Relaxed structures: In2GaP3

In In2GaP3, one In atom in 16 (site 2 of 2) was replaced by Si or Pb. All runs used one cell of 48 atoms, in which the atoms and the lattice relaxed.

In2GaP3 (R3), relaxed in PBEsol:
{"group": "R3", "cell": {"a": 6.997, "c": 19.963}, "sites": [["Ga", "3a", 0, 0, 0.1686], ["Ga", "3a", 0, 0, 0.8311], ["In", "3a", 0, 0, 0.5007], ["In", "9b", 0.0053, 0.3383, 0.666], ["P", "3a", 0, 0, 0.0499], ["P", "3a", 0, 0, 0.3746], ["P", "3a", 0, 0, 0.7118], ["P", "9b", 0.0029, 0.3531, 0.5384]]}

In2GaP3 (R3), relaxed in r2SCAN+rVV10:
{"group": "R3", "cell": {"a": 7.001, "c": 19.997}, "sites": [["Ga", "3a", 0, 0, 0.169], ["Ga", "3a", 0, 0, 0.8315], ["In", "3a", 0, 0, 0.4993], ["In", "9b", 0.0003, 0.3283, 0.0007], ["P", "3a", 0, 0, 0.2881], ["P", "3a", 0, 0, 0.6253], ["P", "3a", 0, 0, 0.95], ["P", "9b", 0.0203, 0.3362, 0.7949]]}

In2GaP3 (R3), relaxed in HSE06:
{"group": "R3", "cell": {"a": 7.032, "c": 20.042}, "sites": [["Ga", "3a", 0, 0, 0.1687], ["Ga", "3a", 0, 0, 0.8317], ["In", "3a", 0, 0, 0.4994], ["In", "9b", 0.0002, 0.3287, 0.0005], ["P", "3a", 0, 0, 0.2883], ["P", "3a", 0, 0, 0.6254], ["P", "3a", 0, 0, 0.9507], ["P", "9b", 0.019, 0.3359, 0.7948]]}

Si substituting for In (site 2 of 2) in In2GaP3 (R3), 1 in 16, relaxed in r2SCAN:
48
Lattice="0.0126 8.1011 6.6579 -6.996 -4.053 6.6474 7.0106 -4.0468 6.6666" pbc="T T T"
Ga -0.014 0.044 3.392
P -3.507 -2.034 5.825
P 3.468 -1.99 5.844
P -0.095 0.179 5.834
P -0.108 3.862 5.923
In 2.288 -4.037 6.687
In -1.158 -2.02 6.665
In -4.606 0.031 6.697
In 2.329 0.076 6.71
Si -1.193 2.012 6.654
In 2.342 3.994 6.663
In -1.161 6.067 6.699
P -1.221 2.127 8.996
P -4.751 -3.94 9.226
P 2.281 -3.929 9.246
P -1.205 -2.156 9.212
P 5.794 -2.146 9.197
P -4.55 -0.001 9.247
P 2.313 3.944 9.212
P -1.018 6.116 9.249
P 2.5 0.02 9.26
Ga -3.485 -2.034 9.946
In 0.01 -0.001 9.916
Ga 0.021 4.059 9.904
In -3.495 -6.063 9.969
Ga 0.024 -4.05 10.03
Ga 3.552 -2.026 9.988
In 6.979 -0.029 10.017
Ga -3.488 2.013 9.957
Ga 3.519 2.045 10.032
P -3.47 -2.032 12.316
P 0.003 4.075 12.294
P 0.054 -4.038 12.416
P 3.732 -2.035 12.417
P -3.488 1.996 12.36
P 3.516 2.048 12.416
P 0.047 0.003 12.451
In -1.14 -6.109 13.287
In -1.165 -2.018 13.327
In 2.412 -0.03 13.318
In -1.129 2.055 13.325
In -4.683 4.026 13.319
P -1.218 -1.927 15.889
P 2.301 -0.123 15.866
P -1.007 2.042 15.884
Ga 0.02 -0.008 16.607
In 3.515 2.024 16.628
P 0.017 -0.048 18.979

Si substituting for In (site 2 of 2) in In2GaP3 (R3), 1 in 16, relaxed in PBEsol:
48
Lattice="0.0053 8.0652 6.6169 -6.9764 -4.0376 6.6174 6.9846 -4.0362 6.6268" pbc="T T T"
Ga -0.015 0.044 3.379
P -3.503 -2.029 5.795
P 3.455 -1.986 5.813
P -0.094 0.174 5.808
P -0.107 3.854 5.886
In 2.277 -4.024 6.649
In -1.159 -2.015 6.623
Si -1.188 2.007 6.617
In 2.332 3.972 6.619
In -4.594 0.03 6.667
In 2.319 0.072 6.677
In -1.166 6.042 6.664
P -1.229 2.11 8.952
P 5.775 -2.141 9.145
P -4.742 -3.932 9.184
P 2.267 -3.921 9.196
P -1.205 -2.153 9.159
P -4.543 -0.004 9.204
P 2.482 0.011 9.215
P 2.298 3.92 9.156
P -1.027 6.086 9.201
Ga 0.014 4.034 9.834
In -3.488 -6.044 9.916
Ga -3.478 -2.032 9.884
Ga 3.539 -2.026 9.927
In 0.001 -0.007 9.854
Ga -3.485 2.005 9.905
Ga 0.019 -4.038 9.977
In 6.953 -0.03 9.953
Ga 3.5 2.03 9.972
P -3.466 -2.031 12.249
P -0.008 4.049 12.218
P 3.709 -2.036 12.347
P -3.485 1.985 12.3
P 3.494 2.033 12.348
P 0.048 -4.027 12.354
P 0.036 -0.002 12.38
In -1.14 -6.09 13.217
In 2.394 -0.039 13.24
In -1.172 -2.016 13.256
In -1.135 2.041 13.253
In -4.682 4.005 13.251
P -1.226 -1.929 15.803
P 2.281 -0.129 15.775
P -1.02 2.027 15.798
Ga 0.008 -0.015 16.508
In 3.49 2.006 16.525
P 0.003 -0.057 18.874

Si substituting for In (site 2 of 2) in In2GaP3 (R3), 1 in 16, relaxed in r2SCAN+rVV10:
48
Lattice="0.0205 8.0747 6.6344 -6.9545 -4.0429 6.6195 6.9874 -4.0383 6.657" pbc="T T T"
Ga -0.013 0.05 3.385
P -3.482 -2.03 5.804
P 3.455 -1.988 5.834
P -0.087 0.174 5.817
P -0.103 3.849 5.906
In -1.14 -2.019 6.645
Si -1.187 2 6.634
In 2.339 3.979 6.643
In 2.283 -4.033 6.674
In -4.576 0.032 6.674
In 2.325 0.077 6.695
In -1.143 6.053 6.678
P -1.196 2.111 8.966
P -4.718 -3.932 9.193
P 2.283 -3.923 9.221
P -1.185 -2.16 9.183
P 5.778 -2.14 9.178
P -4.514 -0.004 9.214
P 2.503 0.018 9.235
P 2.314 3.928 9.184
P -0.995 6.098 9.22
In -3.469 -6.051 9.938
Ga -3.456 -2.033 9.908
In 0.022 -0.01 9.887
Ga -3.453 2.004 9.918
Ga 0.032 4.042 9.87
Ga 0.038 -4.045 10.003
Ga 3.539 -2.022 9.961
In 6.957 -0.031 9.998
Ga 3.515 2.037 10.007
P 0.02 4.056 12.248
P -3.436 -2.031 12.27
P -3.454 1.986 12.314
P 0.072 -4.032 12.379
P 3.727 -2.035 12.378
P 0.062 -0.003 12.413
P 3.52 2.037 12.382
In -1.119 -6.094 13.249
In -1.143 -2.019 13.289
In 2.417 -0.037 13.278
In -1.106 2.046 13.284
In -4.646 4.01 13.272
P -1.189 -1.927 15.84
P 2.318 -0.131 15.817
P -0.981 2.029 15.834
Ga 0.044 -0.012 16.552
In 3.52 2.011 16.58
P 0.043 -0.051 18.916

Si substituting for In (site 2 of 2) in In2GaP3 (R3), 1 in 16, relaxed in HSE06:
48
Lattice="0.0087 8.0921 6.6499 -6.996 -4.0523 6.6481 7.0107 -4.0507 6.6646" pbc="T T T"
Ga -0.013 0.046 3.384
P -3.51 -2.037 5.826
P 3.465 -1.99 5.841
P -0.097 0.18 5.834
P -0.11 3.858 5.91
In 2.289 -4.037 6.684
In -1.163 -2.019 6.666
In -4.604 0.029 6.696
In 2.327 0.075 6.71
Si -1.192 2.012 6.652
In 2.337 3.985 6.659
In -1.169 6.056 6.695
P -1.218 2.11 8.986
P -4.745 -3.95 9.223
P 2.284 -3.941 9.24
P -1.204 -2.157 9.208
P 5.796 -2.143 9.187
P -4.557 -0.008 9.241
P 2.309 3.938 9.204
P -1.027 6.103 9.24
P 2.49 0.009 9.253
Ga -3.485 -2.039 9.943
In 0.01 -0.011 9.914
Ga -3.491 2.009 9.949
Ga 0.019 4.049 9.895
In -3.495 -6.066 9.968
Ga 0.025 -4.056 10.022
Ga 3.553 -2.031 9.981
In 6.979 -0.037 10.005
Ga 3.517 2.033 10.022
P -3.471 -2.038 12.321
P -0.004 4.067 12.29
P 0.057 -4.043 12.412
P 3.73 -2.036 12.419
P 0.046 -0.005 12.447
P -3.495 1.988 12.36
P 3.512 2.039 12.412
In -1.143 -6.108 13.284
In -1.164 -2.027 13.325
In 2.408 -0.032 13.317
In -1.134 2.045 13.318
In -4.688 4.018 13.315
P -1.216 -1.944 15.881
P 2.302 -0.125 15.858
P -1.019 2.028 15.871
Ga 0.018 -0.019 16.599
In 3.513 2.012 16.62
P 0.012 -0.06 18.98

Pb substituting for In (site 2 of 2) in In2GaP3 (R3), 1 in 16, relaxed in r2SCAN:
48
Lattice="-0.0013 8.1441 6.7351 -7.0421 -4.051 6.7109 7.0509 -4.0576 6.7162" pbc="T T T"
Ga 0.016 -0.015 3.348
P 0.074 -0.094 5.723
P -3.51 -2.011 5.878
P 3.539 -2.032 5.879
P 0.034 4.122 5.85
In 2.326 -4.059 6.731
In -4.725 -4.044 6.72
In -1.153 -2.066 6.746
In 5.898 -2.064 6.729
In 2.398 0.038 6.717
Pb -1.225 1.996 6.751
In 2.373 4.044 6.765
P -4.757 -3.933 9.282
P 2.271 -3.95 9.293
P -1.218 -2.125 9.311
P 5.822 -2.144 9.301
P -4.552 0.047 9.293
P 2.476 0.047 9.283
P 2.293 3.964 9.329
P -1.046 6.124 9.298
P -1.251 2.179 9.468
Ga -3.518 -2.002 10.04
Ga 3.504 -2.011 9.998
Ga 0.004 -4.046 10.117
In 0.017 0.012 10.105
Ga 3.524 2.05 10.125
Ga 0.01 4.113 10.104
Ga -3.539 2.058 10.169
P -3.515 -1.995 12.427
P 3.414 -1.998 12.366
P -0.004 -4.048 12.517
P 3.526 2.054 12.525
P 0.01 4.086 12.479
P 0.003 0.02 12.631
P -3.53 2.058 12.556
In 2.355 -4.022 13.439
In 5.886 2.083 13.45
In -1.205 -2.018 13.452
In 2.362 0.013 13.475
In -1.161 2.083 13.461
P -1.253 -1.894 16.019
P 2.305 -0.092 16.04
P -1.037 2.081 16.032
In 0.014 -4.032 16.748
Ga 0.004 0.032 16.771
In -3.515 2.069 16.792
In 3.533 2.066 16.795
P 0.012 0.03 19.157

Pb substituting for In (site 2 of 2) in In2GaP3 (R3), 1 in 16, relaxed in PBEsol:
48
Lattice="0.0014 8.1129 6.6847 -7.0189 -4.0436 6.6676 7.0287 -4.0476 6.6755" pbc="T T T"
Ga 0.015 -0.01 3.335
P 0.067 -0.089 5.715
P -3.501 -2.013 5.841
P 3.524 -2.028 5.846
P 0.043 4.114 5.818
In -4.712 -4.04 6.677
In 2.314 -4.048 6.689
In -1.153 -2.071 6.704
In 5.878 -2.06 6.688
In 2.395 0.039 6.682
Pb -1.219 2.002 6.694
In 2.379 4.027 6.717
P -4.742 -3.934 9.227
P 2.263 -3.943 9.238
P 5.807 -2.14 9.247
P -4.541 0.035 9.235
P 2.473 0.039 9.23
P -1.043 6.104 9.239
P -1.214 -2.131 9.253
P 2.296 3.946 9.264
P -1.24 2.155 9.38
Ga 3.499 -2.013 9.928
Ga -3.507 -2.008 9.966
In 0.021 -0.005 10.022
Ga 0.016 4.094 10.01
Ga 0.005 -4.043 10.054
Ga -3.529 2.042 10.084
Ga 3.518 2.037 10.059
P -3.499 -2.001 12.345
P 3.408 -2.004 12.299
P -0.002 -4.044 12.445
P 3.517 2.041 12.448
P 0.011 4.063 12.38
P 0.005 0.01 12.541
P -3.513 2.043 12.464
In 2.347 -4.024 13.359
In -1.198 -2.02 13.365
In 2.355 0.008 13.385
In -1.154 2.068 13.365
In 5.866 2.08 13.367
P -1.244 -1.901 15.917
P 2.3 -0.099 15.933
P -1.032 2.062 15.923
In 0.014 -4.03 16.635
Ga 0.006 0.02 16.651
In 3.522 2.049 16.677
In -3.498 2.05 16.674
P 0.016 0.018 19.03

Pb substituting for In (site 2 of 2) in In2GaP3 (R3), 1 in 16, relaxed in r2SCAN+rVV10:
48
Lattice="-0.003 8.1098 6.7267 -7.0086 -4.0256 6.6942 7.0175 -4.0342 6.6984" pbc="T T T"
Ga 0.017 -0.015 3.333
P 0.08 -0.095 5.692
P 0.021 4.085 5.839
P -3.491 -1.992 5.863
P 3.523 -2.018 5.862
In -4.702 -4.017 6.704
In 2.316 -4.035 6.718
In 5.873 -2.057 6.711
In -1.143 -2.047 6.734
In 2.386 0.046 6.699
In -1.16 6.105 6.721
Pb -1.226 1.965 6.752
In 2.35 4.024 6.759
P -4.732 -3.902 9.256
P 2.26 -3.924 9.27
P -1.211 -2.101 9.29
P 5.794 -2.129 9.272
P -4.531 0.06 9.271
P 2.461 0.058 9.257
P 2.278 3.953 9.314
P -1.043 6.1 9.276
P -1.249 2.184 9.464
In -3.498 -6.036 10.032
In 3.52 -6.041 10.036
Ga -3.501 -1.98 10.015
Ga 3.486 -1.991 9.969
Ga 0.004 -4.016 10.094
In 0.016 0.026 10.09
Ga 3.505 2.048 10.106
Ga 0.009 4.105 10.096
Ga -3.525 2.057 10.161
P 3.4 -1.975 12.327
P -3.498 -1.971 12.394
P -0.004 -4.02 12.484
P -3.52 2.055 12.537
P 3.507 2.055 12.496
P 0.008 4.077 12.461
P 0.006 0.029 12.608
In 2.346 -3.986 13.407
In -1.201 -2.001 13.425
In -1.16 2.08 13.438
In 2.358 0.02 13.452
P -1.25 -1.872 15.983
P 2.294 -0.081 16.008
P -1.033 2.086 15.999
In 0.013 -4.003 16.711
Ga 0.003 0.044 16.734
P 0.011 0.038 19.11

Pb substituting for In (site 2 of 2) in In2GaP3 (R3), 1 in 16, relaxed in HSE06:
48
Lattice="-0.0029 8.1448 6.7284 -7.0416 -4.0499 6.7041 7.0499 -4.058 6.708" pbc="T T T"
Ga 0.017 -0.018 3.341
P 0.076 -0.099 5.716
P 0.03 4.12 5.845
P -3.509 -2.009 5.874
P 3.541 -2.033 5.873
In 2.329 -4.058 6.72
In -4.722 -4.042 6.71
In -1.151 -2.061 6.737
In 5.897 -2.062 6.72
In 2.395 0.035 6.703
Pb -1.226 1.991 6.746
In 2.364 4.045 6.756
P 2.275 -3.958 9.278
P -4.751 -3.938 9.269
P -1.215 -2.115 9.299
P 5.825 -2.137 9.287
P -4.56 0.049 9.279
P 2.465 0.046 9.267
P 2.293 3.971 9.317
P -1.055 6.123 9.283
P -1.247 2.173 9.471
Ga -3.518 -1.999 10.03
Ga 3.501 -2.01 9.987
In 3.536 -6.078 10.051
Ga 0.003 -4.046 10.101
In 0.016 0.015 10.101
Ga 3.522 2.049 10.111
Ga 0.008 4.112 10.098
Ga -3.538 2.059 10.16
P -3.516 -1.993 12.423
P 3.409 -1.995 12.357
P -0.006 -4.047 12.506
P 3.524 2.054 12.515
P 0.008 4.09 12.477
P 0.001 0.021 12.623
P -3.536 2.059 12.551
In 2.354 -4.019 13.419
In -1.205 -2.017 13.436
In -1.165 2.082 13.44
In 5.886 2.082 13.429
In 2.361 0.013 13.458
P -1.249 -1.899 15.999
P 2.307 -0.085 16.021
P -1.048 2.082 16.009
In 0.014 -4.031 16.733
Ga 0.003 0.034 16.753
In -3.517 2.07 16.777
P 0.012 0.036 19.144
